Crystal record: SrCaZrCrO6 (Pmmm)

This crystal was derived from Sr2TiMnO6 (P4/mmm; itself made from SrTiO3 by substitution) by replacing 50% of the Sr by Ca in an ordered pattern, then replacing Ti by Zr, then replacing Mn by Cr.

Method
Structure relaxed by PBEsol in the program VASP. Relaxed separately: the machine-learned potential CHGNet 0.3.0.

Computing times, on virtual CPUs of a shared server
Method | k-points | One run
PBEsol (VASP) | 5×5×7 | 3.4 min on 2 CPUs
CHGNet 0.3.0 | n/a | under 1 s on 1 CPU
One run is the wall time to compute the 10-atom cell from scratch, at fixed geometry with those k-points, plus any analysis of its bands, orbitals and charges, which differs between methods.

A machine-learned potential finds that this structure, once disturbed, distorts and gains at least 51 meV per atom. PBEsol often misses the gap of magnetic compounds like this one. The density of states is a broadened average over interpolated bands, and can be 20% or more from the value at the Fermi level itself. The spins were started parallel, and another order may lie lower.

Properties
Method | Formation energy (eV/atom) | Spin moment per atom (μB) | Volume per atom (Å³) | Density of states at E_F (states/eV per atom)
PBEsol | −2.865 | 0.20 | 12.27 | 0.35
CHGNet 0.3.0 | n/a | n/a | 12.93 | n/a

It has no band gap in PBEsol, and the states at the Fermi level are mainly Cr d and O p.

Stability
At 0 K, CHGNet 0.3.0 finds it unstable, with imaginary vibration at the zone centre (down to 178i cm⁻¹).

Structure
The crystal is orthorhombic (Pmmm). Its primitive cell in POSCAR format:
SrCaZrCrO6
1.0
0 0 -5.5514
0 5.54 0
3.9909 0 0
O Zr Cr Ca Sr
6 1 1 1 1
Direct
0.7406 0.7369 0.5
0.7406 0.2631 0.5
0.5 0.5 0
0.2594 0.2631 0.5
0.2594 0.7369 0.5
0 0 0
0 0 0.5
0.5 0.5 0.5
0 0.5 0
0.5 0 0